PbAu2O4 (I41/a)

This crystal was built from SrAu2O4 (I41/a) by replacing Sr by Pb.

The geometry is from r2SCAN (VASP, 520 eV cutoff) under symmetry constraints. Single-point runs followed with the hybrid HSE06@PBE (GPAW). Values from PBEsol (GPAW) and the machine-learned potential MACE-MPA-0 follow a separate relaxation.

Computing times, on virtual CPUs of a shared server
Method | k-points | One run
r2SCAN (VASP) | 5×5×5 | not given
r2SCAN (GPAW) | 5×5×5 | 9.3 min on 8 CPUs
PBEsol (GPAW) | 5×5×5 | 2.9 min on 6 CPUs
HSE06@PBE (GPAW) | 3×3×3 | 4.4 min on 6 CPUs
MACE-MPA-0 | n/a | under 1 s on 1 CPU
One run is the wall time to compute the 14-atom cell from scratch, at fixed geometry with those k-points, plus any analysis of its bands, orbitals and charges, which differs between methods.

Spin-orbit coupling is left out of the properties listed below, though the crystal holds Pb. In r2SCAN, the valence edge lies off the points of symmetry and was only roughly located, which at times puts the hole mass 10% or more off.

Property | Method and value
Band gap (eV) | r2SCAN gives 0.66, HSE06@PBE gives 1.66, PBEsol gives 0.25
Formation energy (eV/atom) | r2SCAN gives −0.625, PBEsol gives −0.462, MACE-MPA-0 gives −0.641
Volume per atom (Å³) | r2SCAN gives 14.37, PBEsol gives 14.25, MACE-MPA-0 gives 14.60
Bulk modulus (GPa) | MACE-MPA-0 gives 66
Harmonic-mean electron mass (m_e) | r2SCAN gives 1.095
Harmonic-mean hole mass (m_e) | r2SCAN gives 2.06

In r2SCAN the gap is indirect; the valence edge is mainly O p and Au d; the conduction edge is mainly Au d and O p. In GPAW, r2SCAN gives a formation energy of −0.503 eV/atom.

At 0 K, MACE-MPA-0 finds no imaginary vibration at the zone centre.

The crystal is tetragonal, I41/a (No. 88, origin choice 1), with a = 6.267 Å, c = 10.247 Å. Its sites are O 16f (0.222, 0.351, 0.0480); Pb 4a (0, 0, 0); Au 8d (1/4, 0, 0.3750). Pb has 8 O at 2.65 to 2.66 Å; Au has 4 O at 2.01 Å.